Relaxed structures: Hf3InN4

One point defect at a time was put into Hf3InN4: Hf vacancy; In-on-Hf antisite. The perfect cell has 64 atoms. Its lattice was held, and the atoms relaxed.

A neutral Hf vacancy in Hf3InN4 (Pm-3m), 64-atom cell, relaxed in PBEsol:
{"group": "P4/mmm", "cell": {"a": 9.123, "c": 9.123}, "sites": [["Hf", "1b", 0, 0, 0.5], ["Hf", "1c", 0.5, 0.5, 0], ["Hf", "1d", 0.5, 0.5, 0.5], ["Hf", "2e", 0, 0.5, 0.5], ["Hf", "2f", 0, 0.5, 0], ["Hf", "8s", 0, 0.2446, 0.2478], ["Hf", "8t", 0.2521, 0.5, 0.2471], ["In", "4j", 0.2395, 0.2395, 0], ["In", "4k", 0.2504, 0.2504, 0.5], ["N", "2g", 0, 0, 0.2521], ["N", "2h", 0.5, 0.5, 0.2498], ["N", "4i", 0, 0.5, 0.248], ["N", "4l", 0, 0.262, 0], ["N", "4m", 0, 0.2494, 0.5], ["N", "4n", 0.2505, 0.5, 0], ["N", "4o", 0.2495, 0.5, 0.5], ["N", "8r", 0.2497, 0.2497, 0.2487]]}

A neutral In-on-Hf antisite in Hf3InN4 (Pm-3m), 64-atom cell, relaxed in PBEsol:
{"group": "P4/mmm", "cell": {"a": 9.123, "c": 9.123}, "sites": [["Hf", "1b", 0, 0, 0.5], ["Hf", "1c", 0.5, 0.5, 0], ["Hf", "1d", 0.5, 0.5, 0.5], ["Hf", "2e", 0, 0.5, 0.5], ["Hf", "2f", 0, 0.5, 0], ["Hf", "8s", 0, 0.2592, 0.2519], ["Hf", "8t", 0.2483, 0.5, 0.2495], ["In", "1a", 0, 0, 0], ["In", "4j", 0.2495, 0.2495, 0], ["In", "4k", 0.2514, 0.2514, 0.5], ["N", "2g", 0, 0, 0.2553], ["N", "2h", 0.5, 0.5, 0.2496], ["N", "4i", 0, 0.5, 0.2493], ["N", "4l", 0, 0.2515, 0], ["N", "4m", 0, 0.2475, 0.5], ["N", "4n", 0.2505, 0.5, 0], ["N", "4o", 0.2503, 0.5, 0.5], ["N", "8r", 0.2495, 0.2495, 0.2501]]}
